Crystal record: Hf3CrC2N2 (P4mm)

Hf3CrC2N2 was derived from Hf3TiC2N2 (P4mm; itself made from HfC by substitution) by replacing Ti by Cr.

How was it computed?
PBE: plane-wave DFT (VASP), gave the structure
MACE-MPA-0: machine-learned potential, relaxed for itself

Computing times, on virtual CPUs of a shared server
Method | k-points | One run
PBE (VASP) | 11×11×4 | 5.6 min on 2 CPUs
MACE-MPA-0 | n/a | under 1 s on 1 CPU
One run is the wall time to compute the 8-atom cell from scratch, at fixed geometry with those k-points, plus any analysis of its bands, orbitals and charges, which differs between methods.

The density of states is a broadened average over interpolated bands, and can be 20% or more from the value at the Fermi level itself. The formation energy's elemental references include diamond-cubic C. Bulk Hf3CrC2N2 was computed with parallel spins. At its relaxed geometry under PBE, one antiparallel start ends about 210 meV per magnetic atom higher, and no other order was tried.

Where are the atoms?
The crystal is tetragonal (P4mm). Its primitive cell in POSCAR format:
Hf3CrC2N2
1.0
3.2183 0 0
0 3.2183 0
0 0 8.9754
C N Cr Hf
2 2 1 3
Direct
0 0 0.2605
0.5 0.5 0.9954
0.5 0.5 0.5027
0 0 0.7392
0 0 0.494
0 0 0.0049
0.5 0.5 0.2636
0.5 0.5 0.7397

What does the calculation predict?
Property | PBE | MACE-MPA-0
Formation energy (eV/atom) | −1.064 | −1.093
Spin moment per atom (μB) | 0.35 | n/a
Volume per atom (Å³) | 11.62 | 11.47
Bulk modulus (GPa) | n/a | 242
Density of states at E_F (states/eV per atom) | 0.24 | n/a

It has no band gap in PBE, and the states at the Fermi level are mainly Cr d and Hf d.

What is known of its stability?
At 0 K, MACE-MPA-0 finds it unstable, with imaginary vibration in a supercell of 32 atoms (down to 57i cm⁻¹).